Relaxed structures: GeSi7

In GeSi7, every Ge atom was replaced by C or Sn. Each began in the structure of GeSi7, and the atoms and the lattice relaxed within its symmetry.

GeSi7 (I-42m), relaxed in r2SCAN (VASP):
{"group": "I-42m", "cell": {"a": 5.465, "c": 10.929}, "sites": [["Ge", "2a", 0, 0, 0], ["Si", "2b", 0, 0, 0.5], ["Si", "4d", 0, 0.5, 0.25], ["Si", "8i", 0.2465, 0.2465, 0.6263]]}

CSi7 (I-42m), relaxed in r2SCAN (VASP):
{"group": "I-42m", "cell": {"a": 5.174, "c": 10.242}, "sites": [["C", "2a", 0, 0, 0], ["Si", "2b", 0, 0, 0.5], ["Si", "4d", 0, 0.5, 0.25], ["Si", "8i", 0.2135, 0.2135, 0.1135]]}

SnSi7 (I-42m), relaxed in r2SCAN (VASP):
{"group": "I-42m", "cell": {"a": 5.577, "c": 11.132}, "sites": [["Si", "2b", 0, 0, 0.5], ["Si", "4d", 0, 0.5, 0.25], ["Si", "8i", 0.2333, 0.2333, 0.6311], ["Sn", "2a", 0, 0, 0]]}

SnSi7 (I-42m), held on the lattice of GeSi7, relaxed in r2SCAN (VASP):
{"group": "I-42m", "cell": {"a": 5.465, "c": 10.93}, "sites": [["Si", "2b", 0, 0, 0.5], ["Si", "4d", 0, 0.5, 0.25], ["Si", "8i", 0.2329, 0.2329, 0.6314], ["Sn", "2a", 0, 0, 0]]}
